Relaxed structures: BiSb7O12

In BiSb7O12, every Sb atom was replaced by As or In. Each began in the structure of BiSb7O12, and the atoms and the lattice relaxed within its symmetry.

BiSb7O12 (P1), relaxed in rev-vdW-DF2 (VASP):
20
Lattice="5.6542 0.0159 -0.0886 0.0228 8.3297 -0.0326 -2.9407 -0.0303 6.8689" pbc="T T T"
O 4.318 3.949 -0.054
O 1.34 4.409 0.092
O 3.744 0.343 0.795
Sb 5.164 5.538 0.915
O 0.864 1.405 1.336
Sb 1.93 7.968 1.373
Sb 2.298 3.845 1.963
O 3.306 5.612 1.974
Sb -0.961 1.378 2.404
O 0.415 4.504 2.547
O 2.869 0.195 3.29
O -0.081 8.133 3.362
O 2.276 3.887 4.25
Sb 3.645 6.916 4.302
O -0.431 2.653 4.853
Sb 0.439 4.488 4.925
Sb 0.803 0.355 5.25
O 1.802 6.881 5.251
Bi -2.384 2.624 5.923
O -1.051 8.101 5.857

BiSb7O12 (P1), relaxed in r2SCAN+D3(BJ) (VASP) (doubtful: it relaxed to a cell whose proportions differ from the given one's by over 8%):
20
Lattice="5.5361 0.0179 -0.107 0.0243 8.8259 -0.0155 -2.9022 -0.0187 6.8299" pbc="T T T"
O 4.202 4.174 0.002
O 1.278 4.559 0.259
O 3.663 0.381 0.658
Sb 5.028 5.72 0.991
O 0.827 1.298 1.227
Sb 1.892 8.433 1.212
O 3.24 5.745 2.038
Sb 2.226 4.054 2.111
Sb -0.944 1.319 2.295
O 0.392 4.785 2.652
O 2.834 0.125 3.084
O -0.067 8.63 3.297
Sb 3.577 7.454 4.236
O 2.212 4.24 4.339
O -0.475 3.031 4.874
Sb 0.383 4.794 4.998
Sb 0.804 0.423 5.121
O 1.802 7.533 5.198
O -1.028 8.677 5.724
Bi -2.361 2.893 5.929

BiAs7O12 (P1), relaxed in r2SCAN+D3(BJ) (VASP):
20
Lattice="5.2836 0.018 -1.0482 0.0292 8.2038 -0.0425 -3.8823 -0.0326 7.8177" pbc="T T T"
O 4.171 4.028 -0.773
O 1.564 4.106 -0.123
As 4.178 5.523 0.245
O 2.83 1.124 0.81
O 0.187 0.752 1.182
As 1.725 7.962 1.254
As 1.716 3.988 1.633
O 3.276 4.903 1.703
O 0.539 5.352 2.002
As -0.824 1.487 2.53
O 1.922 8.146 3.031
O -0.741 0.048 3.609
As 2.31 6.711 4.072
O 0.985 3.624 4.494
O 0.981 6.974 5.245
As -0.215 0.176 5.331
O -1.396 2.761 5.251
As -0.427 4.263 5.328
O -1.644 7.614 6.003
Bi -2.949 2.385 6.626

In7BiO12 (P1), held on the lattice of BiSb7O12, relaxed in rev-vdW-DF2 (VASP):
20
Lattice="5.6547 0.0157 -0.0893 0.0225 8.3253 -0.0322 -2.9417 -0.0299 6.8711" pbc="T T T"
O 3.552 3.966 0.162
O 4.029 0.506 0.592
In 4.833 5.469 0.832
O 1.165 1.876 1.405
In 1.982 3.992 1.684
In 2.283 8.309 1.669
O 3.13 6.247 2.171
In -0.505 1.304 2.576
O 0.233 4.836 2.673
O 0.749 8.07 3.35
O 3.421 0.576 3.456
O 2.49 3.73 3.901
In 3.305 6.847 4.266
O -0.365 2.446 4.595
In 0.636 4.382 4.788
O 1.607 6.274 5.541
In 0.578 8.224 5.466
Bi -2.315 2.468 5.578
O -1.307 7.564 6.047
O -2.122 4.35 6.712
